Monoclinic Zr6N5 from first principles

The starting structure is a calculated one, made by putting other elements into a structure from the Materials Project or the Crystallography Open Database and relaxing it with the learned potential PET-OMat.

How was it computed?
We optimised the atoms and lattice with plane-wave r2SCAN in our DFT code, keeping the symmetry. For comparison we relaxed it with PBEsol (our DFT code) and the machine-learned potential PET-MAD-S 1.6.

Computing times, on virtual CPUs of a shared AMD EPYC server
Method | k-points | One run
r2SCAN (our DFT code) | 7×7×6 | 88 s on 1 CPU
r2SCAN (VASP) | 7×7×6 | not given
PBEsol (our DFT code) | 7×7×6 | 57 s on 1 CPU
r2SCAN+SOC (our DFT code) | 7×7×6 | 1.9 min on 2 CPUs
TASK (VASP) | 7×7×6 | not given
HISS (our DFT code) | 7×7×6 | 1.7 min on 6 CPUs
HSE06 (our DFT code) | 7×7×6 | 80 s on 6 CPUs
PET-MAD-S 1.6 | n/a | under 1 s on 1 CPU
One run is the wall time to compute the 11-atom cell from scratch, at fixed geometry with those k-points, plus any analysis of its bands, orbitals and charges, which differs between methods.

The density of states is a broadened average over interpolated bands, and can be 20% or more from the value at the Fermi level itself.

Where are the atoms?
{"space_group": "C2/m (No. 12)", "abc_angstrom": [5.638, 9.73, 5.624], "angles": [90, 109.62, 90], "sites": [["N", "2a", 0, 0, 0], ["N", "4g", 0, 0.3338, 0], ["N", "4h", 0, 0.1646, 0.5], ["Zr", "4i", 0.2412, 0, 0.7583], ["Zr", "8j", 0.2447, 0.1728, 0.2467]]}

What is known of its stability?
At 0 K, PBEsol finds no imaginary vibration at the zone centre.

What does the calculation predict?
Formation energy (eV/atom): r2SCAN gives −1.804, PBEsol gives −1.808, PET-MAD-S 1.6 gives −1.882
Volume per atom (Å³): r2SCAN gives 13.21, PBEsol gives 12.92, PET-MAD-S 1.6 gives 13.27
Bulk modulus (GPa): PBEsol gives 229, PET-MAD-S 1.6 gives 205
Density of states within 0.4 eV of E_F (states/eV per atom): r2SCAN gives 0.36, PBEsol gives 0.36
Shear modulus (GPa): PBEsol gives 128, PET-MAD-S 1.6 gives 130

It has no band gap in r2SCAN, and the states at the Fermi level are mainly Zr d. It has none in HISS or HSE06 either.